Monoclinic Hf2PtSe3Te3 from first principles

The starting structure is that of HfSe2 (P-3m1), with 1/3 of the Hf replaced by Pt and 1/2 of the Se replaced by Te in one ordered arrangement.

Structure relaxed by r2SCAN+D3(BJ) in our DFT code. Also run on that structure: the hybrid HSE06+D3(BJ) (VASP) and r2SCAN+D3(BJ)-ATM+SOC (our DFT code). Relaxed separately: rVV10 (our DFT code).

Computing times, on virtual CPUs of a shared AMD EPYC server
Method | k-points | One run
r2SCAN+D3(BJ) (our DFT code) | 8×8×4 | 3.5 min on 2 CPUs
rVV10 (our DFT code) | 8×8×4 | 3.1 min on 1 CPU
TM (VASP) | 8×8×4 | not given
r2SCAN+D3(BJ)-ATM+SOC (our DFT code) | 8×8×4 | 5.6 min on 6 CPUs
HSE06+D3(BJ) (VASP) | 5×5×2 | not given
One run is the wall time to compute the 9-atom cell from scratch, at fixed geometry with those k-points, plus any analysis of its bands, orbitals and charges, which differs between methods.

data_Hf2PtSe3Te3
_symmetry_space_group_name_H-M 'Cm'
_symmetry_Int_Tables_number 8
_cell_length_a 14.563
_cell_length_b 3.87
_cell_length_c 8.971
_cell_angle_alpha 90
_cell_angle_beta 107.26
_cell_angle_gamma 90
loop_
_atom_site_label
_atom_site_fract_x
_atom_site_fract_y
_atom_site_fract_z
Se1 0.1434 0 0.5308
Se2 0.5063 0 0.8039
Se3 0.4796 0 0.2031
Te1 0.8726 0 0.4768
Te2 0.7955 0 0.8435
Te3 0.2021 0 0.1233
Hf1 0.0004 0 0.01
Hf2 0.6722 0 0.3525
Pt1 0.328 0 0.656

Band gap (eV): r2SCAN+D3(BJ) gives 0.42, HSE06+D3(BJ) gives 0.68, rVV10 gives 0.19, r2SCAN+D3(BJ)-ATM+SOC gives 0.17
Formation energy (eV/atom): r2SCAN+D3(BJ) gives −0.952, rVV10 gives −0.763
Volume per atom (Å³): r2SCAN+D3(BJ) gives 26.82, rVV10 gives 27.51
Bulk modulus (GPa): rVV10 gives 31
Shear modulus (GPa): rVV10 gives 19
Highest phonon at Γ (cm⁻¹): r2SCAN+D3(BJ) gives 214, rVV10 gives 202

In r2SCAN+D3(BJ) the gap is indirect; the valence edge is mainly Te p and Se p.

At 0 K, r2SCAN+D3(BJ) finds no imaginary vibration at the zone centre.